Relaxed structures: Co3PdNi3

Films of Co3PdNi3 with (100) faces were cut to different thicknesses. Each has the bulk's composition, and bare surfaces. The in-plane lattice was held at the bulk's, and all atoms relaxed.

The (100) surface of Co3PdNi3 (I4mm), 3.8 Å film, spin-polarized, relaxed in r2SCAN:
21
Lattice="24.7358 0 0 0 2.5326 0 0 0 15.5172" pbc="T T F"
Pd 15.914 1.266 6.245
Ni 1.501 1.266 6.632
Ni 12.585 1.266 6.598
Ni 19.235 1.266 6.595
Co 5.523 1.266 6.656
Co 9.129 1.266 6.662
Co 22.706 1.266 6.659
Pd 3.497 0 7.759
Ni 7.334 0 7.759
Co 10.863 0 7.759
Ni 14.267 0 7.759
Co 17.525 0 7.759
Co 20.965 0 7.759
Ni 24.46 0 7.759
Ni 1.501 1.266 8.885
Co 5.523 1.266 8.861
Co 9.129 1.266 8.855
Ni 12.585 1.266 8.919
Ni 19.235 1.266 8.923
Co 22.706 1.266 8.858
Pd 15.914 1.266 9.272

The (100) surface of Co3PdNi3 (I4mm), 3.8 Å film, spin-polarized, relaxed in PBEsol:
21
Lattice="24.4644 0 0 0 2.5172 0 0 0 15.5172" pbc="T T F"
Pd 15.779 1.259 5.951
Ni 12.798 1.259 6.601
Ni 18.674 1.259 6.592
Ni 1.364 1.259 6.663
Co 5.547 1.259 6.721
Co 9.285 1.259 6.674
Co 22.181 1.259 6.667
Pd 3.428 0 7.759
Ni 7.464 0 7.759
Co 11.055 0 7.759
Ni 14.482 0 7.759
Co 17.018 0 7.759
Co 20.424 0 7.759
Ni 23.979 0 7.759
Co 5.547 1.259 8.796
Co 9.285 1.259 8.844
Ni 1.364 1.259 8.854
Ni 12.798 1.259 8.916
Ni 18.674 1.259 8.925
Co 22.181 1.259 8.85
Pd 15.779 1.259 9.566

The (100) surface of Co3PdNi3 (I4mm), 5.0 Å film, spin-polarized, relaxed in r2SCAN:
28
Lattice="24.7358 0 0 0 2.5326 0 0 0 16.7758" pbc="T T F"
Ni 1.261 1.266 6.195
Co 5.711 1.266 6.29
Pd 3.48 0 6.511
Pd 15.923 1.266 6.528
Ni 13.335 1.266 6.715
Ni 18.509 1.266 6.708
Co 11.339 0 7.196
Co 20.496 0 7.209
Co 9.212 1.266 7.509
Co 22.641 1.266 7.509
Ni 7.108 0 7.778
Ni 24.733 0 7.808
Ni 14.53 0 8.373
Co 17.241 0 8.351
Ni 2.162 1.266 8.403
Co 4.873 1.266 8.424
Ni 12.365 1.266 8.967
Ni 19.476 1.266 8.998
Co 10.273 0 9.267
Co 21.58 0 9.266
Co 8.128 1.266 9.567
Co 23.707 1.266 9.58
Ni 0.967 0 10.061
Ni 6.141 0 10.068
Pd 3.555 0 10.248
Pd 15.848 1.266 10.265
Co 18.079 0 10.486
Ni 13.628 0 10.58

The (100) surface of Co3PdNi3 (I4mm), 5.0 Å film, spin-polarized, relaxed in PBEsol:
28
Lattice="24.4644 0 0 0 2.5172 0 0 0 16.7758" pbc="T T F"
Ni 1.279 1.259 6.249
Co 5.674 1.259 6.263
Pd 3.498 0 6.508
Pd 15.737 1.259 6.571
Ni 13.164 1.259 6.743
Ni 18.298 1.259 6.717
Co 11.18 0 7.19
Co 20.277 0 7.187
Co 9.114 1.259 7.515
Co 22.352 1.259 7.502
Ni 6.991 0 7.805
Ni 24.426 0 7.801
Ni 14.41 0 8.374
Co 17.083 0 8.376
Ni 2.178 1.259 8.402
Co 4.851 1.259 8.4
Ni 12.193 1.259 8.975
Ni 19.223 1.259 8.971
Co 10.12 0 9.274
Co 21.346 0 9.26
Co 8.045 1.259 9.589
Co 23.412 1.259 9.585
Ni 0.932 0 10.033
Ni 6.065 0 10.059
Pd 3.504 0 10.205
Pd 15.73 1.259 10.267
Ni 13.511 0 10.527
Co 17.907 0 10.513

The (100) surface of Co3PdNi3 (I4mm), 6.3 Å film, spin-polarized, relaxed in r2SCAN:
35
Lattice="24.7358 0 0 0 2.5326 0 0 0 18.0344" pbc="T T F"
Pd 16.048 1.266 6.244
Ni 12.251 1.266 6.427
Ni 1.527 1.266 6.636
Co 5.564 1.266 6.698
Co 9.164 1.266 6.727
Ni 19.231 1.266 6.651
Co 22.817 1.266 6.726
Ni 14.045 0 7.287
Pd 3.544 0 7.589
Ni 7.302 0 7.741
Co 21.026 0 7.704
Co 10.866 0 7.837
Co 17.571 0 7.833
Ni 24.582 0 7.786
Ni 1.632 1.266 9.017
Co 5.481 1.266 9.017
Co 9.03 1.266 9.017
Ni 12.725 1.266 9.017
Pd 15.51 1.266 9.017
Ni 19.355 1.266 9.017
Co 22.801 1.266 9.017
Co 10.866 0 10.198
Co 17.571 0 10.201
Ni 24.582 0 10.248
Ni 7.302 0 10.294
Co 21.026 0 10.33
Pd 3.544 0 10.445
Ni 14.045 0 10.747
Co 5.564 1.266 11.337
Co 9.164 1.266 11.307
Co 22.817 1.266 11.309
Ni 1.527 1.266 11.399
Ni 19.231 1.266 11.384
Ni 12.251 1.266 11.607
Pd 16.048 1.266 11.79

The (100) surface of Co3PdNi3 (I4mm), 6.3 Å film, spin-polarized, relaxed in PBEsol:
35
Lattice="24.4644 0 0 0 2.5172 0 0 0 18.0344" pbc="T T F"
Pd 15.885 1.259 6.294
Ni 12.064 1.259 6.495
Ni 1.51 1.259 6.676
Co 5.508 1.259 6.705
Co 9.066 1.259 6.706
Ni 19.071 1.259 6.669
Co 22.553 1.259 6.697
Ni 13.882 0 7.308
Pd 3.519 0 7.607
Ni 7.234 0 7.726
Co 20.847 0 7.735
Co 17.413 0 7.844
Ni 24.272 0 7.775
Co 10.684 0 7.865
Ni 1.603 1.259 9.017
Co 5.431 1.259 9.017
Co 8.902 1.259 9.017
Ni 12.575 1.259 9.017
Pd 15.381 1.259 9.017
Ni 19.147 1.259 9.017
Co 22.537 1.259 9.017
Co 10.684 0 10.169
Co 17.413 0 10.191
Ni 7.234 0 10.309
Co 20.847 0 10.299
Ni 24.272 0 10.26
Pd 3.519 0 10.428
Ni 13.882 0 10.727
Co 5.508 1.259 11.329
Co 9.066 1.259 11.328
Co 22.553 1.259 11.337
Ni 1.51 1.259 11.359
Ni 19.071 1.259 11.365
Ni 12.064 1.259 11.539
Pd 15.885 1.259 11.74
